Relaxed structures: BiVO4

Biaxial strain was applied to BiVO4 in the (100) plane. Positive strain is tensile. The atoms and the rest of the lattice relaxed, so that the only stress is the imposed one.

BiVO4 (I41/amd), -1.6% biaxial strain in the (100) plane, relaxed in HSE06 (VASP):
{"group": "Imma", "cell": {"a": 7.195, "b": 7.395, "c": 6.316}, "sites": [["Bi", "4e", 0, 0.25, 0.1247], ["O", "8h", 0, 0.0707, 0.7966], ["O", "8i", 0.1821, 0.25, 0.4573], ["V", "4e", 0, 0.25, 0.6284]]}

BiVO4 (I41/amd), -1.6% biaxial strain in the (100) plane, relaxed in PBEsol (VASP):
{"group": "Imma", "cell": {"a": 7.187, "b": 7.383, "c": 6.31}, "sites": [["Bi", "4e", 0, 0.25, 0.1261], ["O", "8h", 0, 0.0689, 0.7981], ["O", "8i", 0.1832, 0.25, 0.4559], ["V", "4e", 0, 0.25, 0.629]]}

BiVO4 (I41/amd), -1.6% biaxial strain in the (100) plane, relaxed in r2SCAN (VASP):
{"group": "Imma", "cell": {"a": 7.192, "b": 7.388, "c": 6.351}, "sites": [["Bi", "4e", 0, 0.25, 0.1259], ["O", "8h", 0, 0.0691, 0.7972], ["O", "8i", 0.1832, 0.25, 0.4567], ["V", "4e", 0, 0.25, 0.6288]]}

BiVO4 (I41/amd), -0.8% biaxial strain in the (100) plane, relaxed in HSE06 (VASP):
{"group": "Imma", "cell": {"a": 7.253, "b": 7.353, "c": 6.368}, "sites": [["Bi", "4e", 0, 0.25, 0.1245], ["O", "8h", 0, 0.0704, 0.7952], ["O", "8i", 0.1811, 0.25, 0.4568], ["V", "4e", 0, 0.25, 0.6266]]}

BiVO4 (I41/amd), -0.8% biaxial strain in the (100) plane, relaxed in PBEsol (VASP):
{"group": "Imma", "cell": {"a": 7.245, "b": 7.343, "c": 6.361}, "sites": [["Bi", "4e", 0, 0.25, 0.1253], ["O", "8h", 0, 0.0688, 0.7967], ["O", "8i", 0.1823, 0.25, 0.4552], ["V", "4e", 0, 0.25, 0.6269]]}

BiVO4 (I41/amd), -0.8% biaxial strain in the (100) plane, relaxed in r2SCAN (VASP):
{"group": "Imma", "cell": {"a": 7.251, "b": 7.348, "c": 6.402}, "sites": [["Bi", "4e", 0, 0.25, 0.1253], ["O", "8h", 0, 0.0689, 0.7958], ["O", "8i", 0.1823, 0.25, 0.4562], ["V", "4e", 0, 0.25, 0.6269]]}

BiVO4 (I41/amd), +0.8% biaxial strain in the (100) plane, relaxed in HSE06 (VASP):
{"group": "Imma", "cell": {"a": 7.27, "b": 7.37, "c": 6.471}, "sites": [["Bi", "4e", 0, 0.25, 0.1232], ["O", "8h", 0, 0.0711, 0.7944], ["O", "8i", 0.1807, 0.25, 0.4581], ["V", "4e", 0, 0.25, 0.6265]]}

BiVO4 (I41/amd), +0.8% biaxial strain in the (100) plane, relaxed in PBEsol (VASP):
{"group": "Imma", "cell": {"a": 7.265, "b": 7.362, "c": 6.464}, "sites": [["Bi", "4e", 0, 0.25, 0.1248], ["O", "8h", 0, 0.0695, 0.7958], ["O", "8i", 0.1817, 0.25, 0.4562], ["V", "4e", 0, 0.25, 0.6267]]}

BiVO4 (I41/amd), +0.8% biaxial strain in the (100) plane, relaxed in r2SCAN (VASP):
{"group": "Imma", "cell": {"a": 7.271, "b": 7.368, "c": 6.505}, "sites": [["Bi", "4e", 0, 0.25, 0.1245], ["O", "8h", 0, 0.0696, 0.7949], ["O", "8i", 0.1818, 0.25, 0.4573], ["V", "4e", 0, 0.25, 0.6267]]}

BiVO4 (I41/amd), +1.6% biaxial strain in the (100) plane, relaxed in HSE06 (VASP):
{"group": "Imma", "cell": {"a": 7.232, "b": 7.428, "c": 6.522}, "sites": [["Bi", "4e", 0, 0.25, 0.1185], ["O", "8h", 0, 0.0726, 0.7958], ["O", "8i", 0.1815, 0.25, 0.4609], ["V", "4e", 0, 0.25, 0.6279]]}

BiVO4 (I41/amd), +1.6% biaxial strain in the (100) plane, relaxed in PBEsol (VASP):
{"group": "Imma", "cell": {"a": 7.228, "b": 7.42, "c": 6.515}, "sites": [["Bi", "4e", 0, 0.25, 0.1239], ["O", "8h", 0, 0.0706, 0.7963], ["O", "8i", 0.1821, 0.25, 0.4579], ["V", "4e", 0, 0.25, 0.6283]]}

BiVO4 (I41/amd), +1.6% biaxial strain in the (100) plane, relaxed in r2SCAN (VASP):
{"group": "Imma", "cell": {"a": 7.235, "b": 7.426, "c": 6.557}, "sites": [["Bi", "4e", 0, 0.25, 0.1228], ["O", "8h", 0, 0.0708, 0.7955], ["O", "8i", 0.1823, 0.25, 0.4592], ["V", "4e", 0, 0.25, 0.6282]]}

BiVO4 (I41/amd), +1.6% biaxial strain in the (100) plane, other dimensions held, relaxed in HSE06 (VASP):
{"group": "Imma", "cell": {"a": 7.312, "b": 7.428, "c": 6.522}, "sites": [["Bi", "4e", 0, 0.25, 0.118], ["O", "8h", 0, 0.0728, 0.7953], ["O", "8i", 0.1803, 0.25, 0.4603], ["V", "4e", 0, 0.25, 0.6266]]}

BiVO4 (I41/amd), +1.6% biaxial strain in the (100) plane, other dimensions held, relaxed in PBEsol (VASP):
{"group": "Imma", "cell": {"a": 7.303, "b": 7.42, "c": 6.515}, "sites": [["Bi", "4e", 0, 0.25, 0.1236], ["O", "8h", 0, 0.0708, 0.7956], ["O", "8i", 0.1811, 0.25, 0.4571], ["V", "4e", 0, 0.25, 0.6269]]}

BiVO4 (I41/amd), +1.6% biaxial strain in the (100) plane, other dimensions held, relaxed in r2SCAN (VASP):
{"group": "Imma", "cell": {"a": 7.309, "b": 7.426, "c": 6.557}, "sites": [["Bi", "4e", 0, 0.25, 0.1223], ["O", "8h", 0, 0.0709, 0.7949], ["O", "8i", 0.1813, 0.25, 0.4585], ["V", "4e", 0, 0.25, 0.6268]]}
